Relaxed structures: Pt6TaGeSi

In Pt6TaGeSi, every Pt atom was replaced by Co, Ni or Ir. Each began in the structure of Pt6TaGeSi, and the atoms and the lattice relaxed within its symmetry.

Ni6TaGeSi (P-6), held on the lattice of Pt6TaGeSi, relaxed in PBEsol (Quantum ESPRESSO):
{"group": "P-6", "cell": {"a": 6.944, "c": 3.322}, "sites": [["Ge", "1b", 0, 0, 0.5], ["Ni", "3j", 0.3014, 0.0114, 0], ["Ni", "3k", 0.0167, 0.6328, 0.5], ["Si", "1e", "2/3", "1/3", 0], ["Ta", "1c", "1/3", "2/3", 0]]}
